Crystal record: Ca4Au4As3P (Cm)

Ca4Au4As3P was modelled from CaAuAs (P63mc) by replacing 25% of the As by P in an ordered pattern.

How was it computed?
PBEsol: plane-wave DFT (our DFT code), gave the structure
PET-OMat-S+D3(BJ): machine-learned potential, relaxed for itself

Computing times, on virtual CPUs of a shared AMD EPYC server
Method | k-points | One run
PBEsol (our DFT code) | 5×5×5 | 2 min on 1 CPU
r2SCAN (our DFT code) | 5×5×5 | 1.7 min on 1 CPU
HSE06 (VASP) | 3×3×3 | not given
MN12-SX (VASP) | 3×3×3 | not given
PET-OMat-S+D3(BJ) | n/a | under 1 s on 1 CPU
One run is the wall time to compute the 12-atom cell from scratch, at fixed geometry with those k-points, plus any analysis of its bands, orbitals and charges, which differs between methods.

The formation energy's elemental references include orthorhombic P.

What does the calculation predict?
Property | PBEsol | PET-OMat-S+D3(BJ)
Formation energy (eV/atom) | −0.893 | −0.884
Volume per atom (Å³) | 21.35 | 21.22
Bulk modulus (GPa) | 67 | 68
Shear modulus (GPa) | 34 | 35
Debye temperature from elasticity (K) | 250 | 254

It has no band gap in PBEsol.

What is known of its stability?
At 0 K, PBEsol finds no imaginary vibration at the zone centre. r2SCAN in our DFT code relaxes the crystal into a higher symmetry, or very nearly so.

Where are the atoms?
The crystal is monoclinic (Cm). Its primitive cell in extended XYZ format, in Å:
12
Lattice="-4.3528 0 0 0 7.5226 0.0004 2.1764 -3.7617 -7.8261" pbc="T T T"
Ca 0 7.499 -0.01
Ca -2.176 3.785 -0.026
Ca -2.176 3.775 -3.885
Ca 0 -0.002 -3.911
P -2.176 6.246 -1.893
As 0 2.517 -1.882
As 0 -2.503 -5.774
As -2.176 1.255 -5.786
Au -2.176 -1.258 -5.961
Au 0 2.509 -5.911
Au 0 5.106 -2.006
Au -2.176 1.16 -1.998